Relaxed structures: BaAgAuS2

In BaAgAuS2, one Au atom in 6 was replaced by Cu, Cd or Pb. All runs used one cell of 30 atoms, in which the atoms and the lattice relaxed.

Cu substituting for Au in BaAgAuS2 (C2/m), 1 in 6, relaxed in r2SCAN:
{"group": "P-1", "cell": {"a": 8.146, "b": 9.366, "c": 9.43, "alpha": 96.26, "beta": 99.51, "gamma": 99.1}, "sites": [["Ag", "2i", 0.1677, 0.5824, 0.5824], ["Ag", "2i", 0.1691, 0.083, 0.0816], ["Ag", "2i", 0.497, 0.2495, 0.247], ["Au", "1h", 0.5, 0.5, 0.5], ["Au", "2i", 0.1618, 0.3323, 0.3327], ["Au", "2i", 0.1769, 0.8372, 0.8383], ["Ba", "2i", 0.0867, 0.1622, 0.6678], ["Ba", "2i", 0.2497, 0.4973, 0.0017], ["Ba", "2i", 0.4163, 0.8328, 0.3312], ["Cu", "1d", 0.5, 0, 0], ["S", "2i", 0.0773, 0.5524, 0.2852], ["S", "2i", 0.084, 0.787, 0.0523], ["S", "2i", 0.2474, 0.1134, 0.3812], ["S", "2i", 0.259, 0.8791, 0.6177], ["S", "2i", 0.4173, 0.2052, 0.9577], ["S", "2i", 0.4174, 0.4511, 0.7195]]}

Cu substituting for Au in BaAgAuS2 (C2/m), 1 in 6, relaxed in PBEsol:
{"group": "P-1", "cell": {"a": 8.01, "b": 9.212, "c": 9.271, "alpha": 95.82, "beta": 100.01, "gamma": 99.61}, "sites": [["Ag", "2i", 0.1675, 0.5827, 0.5823], ["Ag", "2i", 0.1688, 0.0829, 0.0811], ["Ag", "2i", 0.4984, 0.2496, 0.2472], ["Au", "1h", 0.5, 0.5, 0.5], ["Au", "2i", 0.1621, 0.3319, 0.332], ["Au", "2i", 0.1768, 0.8379, 0.8387], ["Ba", "2i", 0.0862, 0.1628, 0.6672], ["Ba", "2i", 0.2501, 0.4971, 0.0014], ["Ba", "2i", 0.4166, 0.8326, 0.3315], ["Cu", "1d", 0.5, 0, 0], ["S", "2i", 0.0769, 0.5545, 0.2847], ["S", "2i", 0.0829, 0.7861, 0.0549], ["S", "2i", 0.2498, 0.1111, 0.3814], ["S", "2i", 0.2582, 0.88, 0.6149], ["S", "2i", 0.4155, 0.4506, 0.7215], ["S", "2i", 0.4171, 0.2077, 0.9571]]}

Cd substituting for Au in BaAgAuS2 (C2/m), 1 in 6, relaxed in r2SCAN:
{"group": "P-1", "cell": {"a": 8.144, "b": 9.457, "c": 9.507, "alpha": 96.48, "beta": 100.17, "gamma": 99.96}, "sites": [["Ag", "2i", 0.0048, 0.2505, 0.2459], ["Ag", "2i", 0.331, 0.9166, 0.9155], ["Ag", "2i", 0.3362, 0.4165, 0.4119], ["Au", "1a", 0, 0, 0], ["Au", "2i", 0.3249, 0.6636, 0.6644], ["Au", "2i", 0.337, 0.1685, 0.1696], ["Ba", "2i", 0.0803, 0.1565, 0.6762], ["Ba", "2i", 0.25, 0.4974, 0.993], ["Ba", "2i", 0.4163, 0.8341, 0.3323], ["Cd", "1g", 0, 0.5, 0.5], ["S", "2i", 0.0859, 0.7823, 0.0487], ["S", "2i", 0.096, 0.5493, 0.2715], ["S", "2i", 0.2398, 0.8788, 0.6118], ["S", "2i", 0.2531, 0.1194, 0.3868], ["S", "2i", 0.4068, 0.4449, 0.71], ["S", "2i", 0.4199, 0.2126, 0.9508]]}

Cd substituting for Au in BaAgAuS2 (C2/m), 1 in 6, relaxed in PBEsol:
{"group": "P-1", "cell": {"a": 8.016, "b": 9.278, "c": 9.333, "alpha": 95.86, "beta": 100.43, "gamma": 100.45}, "sites": [["Ag", "2i", 0.0029, 0.25, 0.2467], ["Ag", "2i", 0.3321, 0.9162, 0.9148], ["Ag", "2i", 0.3349, 0.4183, 0.4129], ["Au", "1a", 0, 0, 0], ["Au", "2i", 0.3309, 0.6644, 0.6653], ["Au", "2i", 0.3338, 0.1681, 0.1693], ["Ba", "2i", 0.0816, 0.1562, 0.6767], ["Ba", "2i", 0.2517, 0.4981, 0.9953], ["Ba", "2i", 0.4166, 0.8361, 0.3319], ["Cd", "1g", 0, 0.5, 0.5], ["S", "2i", 0.087, 0.7791, 0.0488], ["S", "2i", 0.0917, 0.5501, 0.2712], ["S", "2i", 0.2385, 0.8797, 0.6103], ["S", "2i", 0.2514, 0.1204, 0.3908], ["S", "2i", 0.411, 0.4421, 0.7128], ["S", "2i", 0.4199, 0.2122, 0.9483]]}

Pb substituting for Au in BaAgAuS2 (C2/m), 1 in 6, relaxed in r2SCAN:
{"group": "P-1", "cell": {"a": 8.37, "b": 9.439, "c": 10.583, "alpha": 91.33, "beta": 97.57, "gamma": 106.34}, "sites": [["Ag", "2i", 0.1382, 0.2065, 0.0865], ["Ag", "2i", 0.2145, 0.4675, 0.2811], ["Ag", "2i", 0.4321, 0.8056, 0.432], ["Au", "1h", 0.5, 0.5, 0.5], ["Au", "2i", 0.1996, 0.7562, 0.198], ["Au", "2i", 0.3141, 0.0524, 0.3297], ["Ba", "2i", 0.0086, 0.2481, 0.5187], ["Ba", "2i", 0.3274, 0.0527, 0.8329], ["Ba", "2i", 0.3769, 0.5799, 0.8175], ["Pb", "1c", 0, 0.5, 0], ["S", "2i", 0.0658, 0.7225, 0.7926], ["S", "2i", 0.0955, 0.2658, 0.8362], ["S", "2i", 0.2599, 0.0553, 0.54], ["S", "2i", 0.2605, 0.5695, 0.5204], ["S", "2i", 0.3788, 0.1012, 0.1255], ["S", "2i", 0.3895, 0.6289, 0.1237]]}

Pb substituting for Au in BaAgAuS2 (C2/m), 1 in 6, relaxed in PBEsol:
{"group": "P-1", "cell": {"a": 8.142, "b": 9.381, "c": 10.44, "alpha": 91.13, "beta": 96.94, "gamma": 106.53}, "sites": [["Ag", "2i", 0.1438, 0.2185, 0.0777], ["Ag", "2i", 0.2147, 0.4742, 0.2804], ["Ag", "2i", 0.4366, 0.7986, 0.4321], ["Au", "1h", 0.5, 0.5, 0.5], ["Au", "2i", 0.2038, 0.7618, 0.1966], ["Au", "2i", 0.3139, 0.047, 0.3341], ["Ba", "2i", 0.0138, 0.2474, 0.5183], ["Ba", "2i", 0.325, 0.0493, 0.8362], ["Ba", "2i", 0.3801, 0.5824, 0.8158], ["Pb", "1c", 0, 0.5, 0], ["S", "2i", 0.0622, 0.7213, 0.7896], ["S", "2i", 0.0985, 0.2674, 0.8356], ["S", "2i", 0.2552, 0.5707, 0.519], ["S", "2i", 0.2604, 0.0502, 0.5463], ["S", "2i", 0.3741, 0.0994, 0.1273], ["S", "2i", 0.3925, 0.6309, 0.1201]]}
